Orthorhombic Y2LuSc3Pd6 from first principles

This crystal was derived from YScPd2 (Fm-3m) by replacing 33.3% of the Y by Lu in an ordered pattern.

Structure relaxed by PBEsol in our DFT code. Relaxed separately: the hybrid HSE06 (our DFT code), the machine-learned potential PET-OMAD-S and r2SCAN (our DFT code).

Computing times, on virtual CPUs of a shared AMD EPYC server
Method | k-points | One run
PBEsol (our DFT code) | 7×7×7 | 1.9 min on 1 CPU
r2SCAN (our DFT code) | 7×7×7 | 1.8 min on 1 CPU
HSE06 (our DFT code) | 7×7×7 | 84 s on 16 CPUs
HSE12s (our DFT code) | 7×7×7 | 96 s on 16 CPUs
PET-OMAD-S | n/a | under 1 s on 1 CPU
One run is the wall time to compute the 12-atom cell from scratch, at fixed geometry with those k-points, plus any analysis of its bands, orbitals and charges, which differs between methods.

PBEsol: This metal's shear constants change too much with the k-mesh or smearing to give. HSE06 tends to make a metal's bands too wide and its moments too large, so a GGA is often nearer to measurement. The density of states is a broadened average over interpolated bands, and can be 20% or more from the value at the Fermi level itself.

{"space_group": "Immm (No. 71)", "abc_angstrom": [4.75, 6.701, 14.267], "angles": [90, 90, 90], "sites": [["Sc", "4j", 0.5, 0, 0.1654], ["Sc", "2d", 0, 0.5, 0], ["Lu", "2a", 0, 0, 0], ["Y", "4i", 0, 0, 0.3329], ["Pd", "8l", 0, 0.2466, 0.1636], ["Pd", "4h", 0.5, 0.2448, 0]]}

Property | PBEsol | HSE06 | PET-OMAD-S | r2SCAN
Formation energy (eV/atom) | −0.864 | −1.022 | −0.869 | −0.908
Volume per atom (Å³) | 18.92 | 19.62 | 18.93 | 19.44
Bulk modulus (GPa) | 112 | n/a | 103 | 109
Density of states within 0.4 eV of E_F (states/eV per atom) | 0.68 | 0.51 | n/a | 0.61

It has no band gap in PBEsol. It has none in HSE06 or HSE12s either. Local-orbital vdW-DF2 in the program SIESTA disagrees on the volume per atom, giving 21.06 Å³.

At 0 K, PBEsol finds no imaginary vibration at the zone centre.